Relaxed structures: CrPS4

Biaxial strain was applied to a sheet of CrPS4 in its plane. Positive strain is tensile. Only the atoms relaxed in the strained cells.

A sheet of CrPS4, -1% biaxial strain in its plane, spin-polarized, relaxed in PBEsol (GPAW):
12
Lattice="6.4092 0.0052 0 -2.4899 5.9058 0 0 0 16.6378" pbc="T T F"
S 3.26 2.243 6.48
S -1.266 5.077 6.48
S 0.137 2.103 7.114
P 4.809 3.26 7.299
S 1.842 5.227 7.427
Cr 0.02 0.031 8.319
Cr 2.001 3.017 8.319
S 4.098 3.731 9.211
P 1.132 5.698 9.339
S 1.884 0.945 9.523
S 5.17 0.81 10.158
S 0.797 3.876 10.158

A sheet of CrPS4, -0.5% biaxial strain in its plane, spin-polarized, relaxed in PBEsol (GPAW):
12
Lattice="6.4416 0.0052 0 -2.5025 5.9356 0 0 0 16.6378" pbc="T T F"
S 3.288 2.254 6.492
S -1.268 5.093 6.492
S 0.135 2.116 7.127
P 4.836 3.275 7.311
S 1.86 5.248 7.422
Cr 0.019 0.029 8.319
Cr 2.012 3.035 8.319
S 4.11 3.756 9.216
P 1.134 5.729 9.327
S 1.896 0.947 9.511
S 5.185 0.814 10.146
S 0.797 3.906 10.146

A sheet of CrPS4, +0.5% biaxial strain in its plane, spin-polarized, relaxed in PBEsol (GPAW):
12
Lattice="6.5063 0.0053 0 -2.5276 5.9953 0 0 0 16.6378" pbc="T T F"
S 3.343 2.278 6.516
S -1.273 5.124 6.516
S 0.129 2.141 7.152
P 4.889 3.305 7.335
S 1.896 5.289 7.412
Cr 0.016 0.025 8.319
Cr 2.035 3.069 8.319
S 4.134 3.805 9.226
P 1.141 5.79 9.303
S 1.922 0.953 9.485
S 5.215 0.822 10.121
S 0.797 3.965 10.121

A sheet of CrPS4, +1% biaxial strain in its plane, spin-polarized, relaxed in PBEsol (GPAW):
12
Lattice="6.5387 0.0053 0 -2.5402 6.0251 0 0 0 16.6378" pbc="T T F"
S 3.369 2.29 6.528
S -1.276 5.14 6.528
S 0.126 2.154 7.165
P 4.915 3.32 7.346
S 1.914 5.31 7.407
Cr 0.015 0.023 8.319
Cr 2.047 3.087 8.319
S 4.146 3.83 9.231
P 1.145 5.82 9.292
S 1.935 0.955 9.473
S 5.231 0.825 10.11
S 0.798 3.995 10.11
